Cubic Rh2PtGe from first principles

Rh2PtGe was derived from Rh2NiGe (Fm-3m) by replacing Ni by Pt.

We optimised the atoms and lattice with plane-wave PBEsol in our DFT code, keeping the symmetry. We then ran PBEsol+SOC (VASP) on the result. For comparison we relaxed it with the machine-learned potential MACE-MPA-0 and MS-PBEl (VASP).

Computing times, on virtual CPUs of a shared AMD EPYC server
Method | k-points | One run
PBEsol (our DFT code) | 11×11×11 | 15 s on 1 CPU
PBEsol+SOC (VASP) | 11×11×11 | not given
MS-PBEl (VASP) | 11×11×11 | not given
r2SCAN (VASP) | 11×11×11 | not given
HSE06 (our DFT code) | 9×9×9 | 22 s on 4 CPUs
RPA@PBEsol (VASP) | n/a | not given
MACE-MPA-0 | n/a | under 1 s on 1 CPU
One run is the wall time to compute the 4-atom cell from scratch, at fixed geometry with those k-points, plus any analysis of its bands, orbitals and charges, which differs between methods. The RPA's time for a cell covers about twenty starts of its program, on the primitive cell and several k-meshes, which count as one run.

A machine-learned potential finds that this structure, once disturbed, distorts and gains at least 131 meV per atom. The Fermi velocity is from interpolated bands, which at times puts it 10 to 20% too low. MS-PBEl is a meta-GGA “made simple”, meant for molecules on metals. The density of states is a broadened average over interpolated bands, and can be 20% or more from the value at the Fermi level itself.

Formation energy (eV/atom): PBEsol gives −0.157, MACE-MPA-0 gives −0.164, MS-PBEl gives −0.166
Volume per atom (Å³): PBEsol gives 14.25, MACE-MPA-0 gives 14.81, MS-PBEl gives 14.30
Density of states at E_F (states/eV per atom): PBEsol gives 1.16, PBEsol+SOC gives 1.05, MS-PBEl gives 1.03
Highest phonon at Γ (cm⁻¹): PBEsol gives 180, MACE-MPA-0 gives 158
Mean Fermi velocity (10⁵ m/s): PBEsol gives 2.3, MS-PBEl gives 2.4

It has no band gap in PBEsol, and the states at the Fermi level are mainly Rh d and Pt d.

At 0 K, PBEsol finds it unstable against strain, though PBEsol in the program VASP finds no imaginary vibration at the zone centre. The RPA's numerical error is about 5 meV per atom in a crystal with a clear gap and 15 in one without (40 in a magnetic metal), or at times three times that, so it doesn't resolve smaller differences. In RPA@PBEsol (VASP), at the PBEsol geometry and so with some strain energy, this crystal's formation energy from the elements is −0.155 eV/atom.

Cubic, Fm-3m (No. 225), with a = 6.108 Å
Pt 4a (0, 0, 0)
Ge 4b (0, 0, 1/2)
Rh 8c (1/4, 1/4, 1/4)